Tetragonal Y2ScRh3 from first principles

This crystal was modelled from Y2ScCu3 (P4/mmm) by replacing Cu by Rh.

The geometry is from r2SCAN (500 eV cutoff) under symmetry constraints. Values from the hybrid HSE06 follow a separate relaxation.

Computing times, on virtual CPUs of a shared AMD EPYC server
Method | k-points | One run
r2SCAN | 12×12×4 | 55 s on 1 CPU
r2SCAN+SOC | 12×12×4 | 75 s on 2 CPUs
HSE06 | 10×10×3 | 46 s on 4 CPUs
One run is the wall time to compute the 6-atom cell from scratch, at fixed geometry with those k-points, plus any analysis of its bands, orbitals and charges, which differs between methods.

The plasma energy is the unscreened one, from the bands' slopes on the Fermi surface, which was sampled on a fine grid of its own, and not on the k-mesh. It is not the plasmon's energy, which is shifted by transitions between bands. Among metals that have been measured, Drude fits to optical data mostly come within 10% of such values for simple and noble metals. They are up to about 40% lower for transition metals and their compounds, and lower still for strongly correlated ones. The mean over directions is a root mean square. The resistivity is only the part that phonons cause in a perfect, ordered crystal, by the Boltzmann equation with harmonic phonons and no thermal expansion. In tests, half of 74 compounds measured 1.1 to 2 times r2SCAN's value, or 1.2 to 2.1 times PBEsol's, in part from their defects. A quarter measured more, carbides often several times as much, and a few about a third less than was computed. The mean over directions is the inverse of the mean conductivity, and is near a polycrystal's value. HSE06 tends to make a metal's bands too wide and its moments too large, so a GGA is often nearer to measurement.

The crystal is tetragonal (P4/mmm). Its primitive cell in POSCAR format:
Y2ScRh3
1.0
3.3105 0 0
0 3.3105 0
0 0 10.2775
Sc Rh Y
1 3 2
Direct
0 0 0
0.5 0.5 0.5
0.5 0.5 0.1508
0.5 0.5 0.8492
0 0 0.3277
0 0 0.6723

Method | Formation energy (eV/atom) | Volume per atom (Å³) | Resistivity from phonons at 300 K (mean over directions), in μΩ cm | Drude plasma energy (mean over directions), in eV
r2SCAN | −0.934 | 18.77 | 5.2 | 4.97
HSE06 | −1.089 | 18.69 | n/a | n/a

It has no band gap in r2SCAN. It has none in HSE06 either.

At 0 K, r2SCAN finds no imaginary vibration in a supercell of 192 atoms.